Relaxed structures: MnCoBi3

Shear strain was applied to MnCoBi3 between [001] and [010]. The strain is the decrease of the right angle between them, in hundredths of a radian. Only the atoms relaxed in the strained cells.

MnCoBi3 (Cmmm), spin-polarized, relaxed in PBEsol (VASP):
{"group": "Cmmm", "cell": {"a": 8.799, "b": 13.322, "c": 3.897}, "sites": [["Bi", "4i", 0, 0.3486, 0], ["Bi", "8q", 0.1882, 0.1215, 0.5], ["Co", "4g", 0.2076, 0.5, 0], ["Mn", "2a", 0, 0, 0], ["Mn", "2c", 0, 0.5, 0.5]]}

MnCoBi3 (Cmmm), +1.8% shear strain between [001] and [010], spin-polarized, relaxed in PBEsol (VASP):
{"group": "C2/m", "cell": {"a": 13.322, "b": 8.799, "c": 3.896, "beta": 91.03}, "sites": [["Bi", "4i", 0.1514, 0.5, 0.0076], ["Bi", "8j", 0.1214, 0.1882, 0.5071], ["Co", "4g", 0, 0.2925, 0], ["Mn", "2a", 0, 0, 0], ["Mn", "2d", 0, 0.5, 0.5]]}

MnCoBi3 (Cmmm), +3.6% shear strain between [001] and [010], spin-polarized, relaxed in PBEsol (VASP):
{"group": "C2/m", "cell": {"a": 13.324, "b": 8.799, "c": 3.897, "beta": 92.06}, "sites": [["Bi", "4i", 0.1513, 0.5, 0.0157], ["Bi", "8j", 0.1215, 0.1882, 0.5144], ["Co", "4g", 0, 0.2925, 0], ["Mn", "2a", 0, 0, 0], ["Mn", "2d", 0, 0.5, 0.5]]}

MnCoBi3 (Cmmm), +5.4% shear strain between [001] and [010], spin-polarized, relaxed in PBEsol (VASP):
{"group": "C2/m", "cell": {"a": 13.327, "b": 8.799, "c": 3.898, "beta": 93.09}, "sites": [["Bi", "4i", 0.1512, 0.5, 0.0234], ["Bi", "8j", 0.1215, 0.1883, 0.5214], ["Co", "4g", 0, 0.2924, 0], ["Mn", "2a", 0, 0, 0], ["Mn", "2d", 0, 0.5, 0.5]]}
